Relaxed structures: PtInSn

The In and Sn atoms of PtInSn were arranged in different patterns on the sites that they share. All patterns used one cell of 12 atoms with 8 of these sites, and the atoms and the lattice relaxed.

PtInSn (I-4m2), relaxed in PBEsol (VASP):
{"group": "I-4m2", "cell": {"a": 4.537, "c": 6.373}, "sites": [["In", "2c", 0, 0.5, 0.25], ["Pt", "2a", 0, 0, 0], ["Sn", "2d", 0, 0.5, 0.75]]}
